Relaxed structures: PdZnO2

Shear strain was applied to PdZnO2 between [1-100] and [0001]. The strain is the decrease of the right angle between them, in hundredths of a radian. Only the atoms relaxed in the strained cells.

PdZnO2 (R-3m), +1.8% shear strain between [1-100] and [0001], relaxed in r2SCAN (VASP):
{"group": "C2/m", "cell": {"a": 5.144, "b": 2.97, "c": 6.257, "beta": 104.87}, "sites": [["O", "4i", 0.1078, 0.5, 0.8186], ["Pd", "2d", 0, 0.5, 0.5], ["Zn", "2a", 0, 0, 0]]}

PdZnO2 (R-3m), +1.8% shear strain between [1-100] and [0001], relaxed in PBEsol (VASP):
{"group": "C2/m", "cell": {"a": 5.118, "b": 2.955, "c": 6.242, "beta": 104.83}, "sites": [["O", "4i", 0.1072, 0.5, 0.8174], ["Pd", "2d", 0, 0.5, 0.5], ["Zn", "2a", 0, 0, 0]]}

PdZnO2 (R-3m), +3.6% shear strain between [1-100] and [0001], relaxed in r2SCAN (VASP):
{"group": "C2/m", "cell": {"a": 5.144, "b": 2.97, "c": 6.228, "beta": 103.91}, "sites": [["O", "4i", 0.1094, 0.5, 0.8185], ["Pd", "2d", 0, 0.5, 0.5], ["Zn", "2a", 0, 0, 0]]}

PdZnO2 (R-3m), +3.6% shear strain between [1-100] and [0001], relaxed in PBEsol (VASP):
{"group": "C2/m", "cell": {"a": 5.119, "b": 2.955, "c": 6.213, "beta": 103.87}, "sites": [["O", "4i", 0.1086, 0.5, 0.8173], ["Pd", "2d", 0, 0.5, 0.5], ["Zn", "2a", 0, 0, 0]]}

PdZnO2 (R-3m), +5.4% shear strain between [1-100] and [0001], relaxed in r2SCAN (VASP):
{"group": "C2/m", "cell": {"a": 5.145, "b": 2.97, "c": 6.199, "beta": 102.94}, "sites": [["O", "4i", 0.1109, 0.5, 0.8184], ["Pd", "2d", 0, 0.5, 0.5], ["Zn", "2a", 0, 0, 0]]}

PdZnO2 (R-3m), +5.4% shear strain between [1-100] and [0001], relaxed in PBEsol (VASP):
{"group": "C2/m", "cell": {"a": 5.12, "b": 2.955, "c": 6.184, "beta": 102.9}, "sites": [["O", "4i", 0.11, 0.5, 0.8172], ["Pd", "2d", 0, 0.5, 0.5], ["Zn", "2a", 0, 0, 0]]}
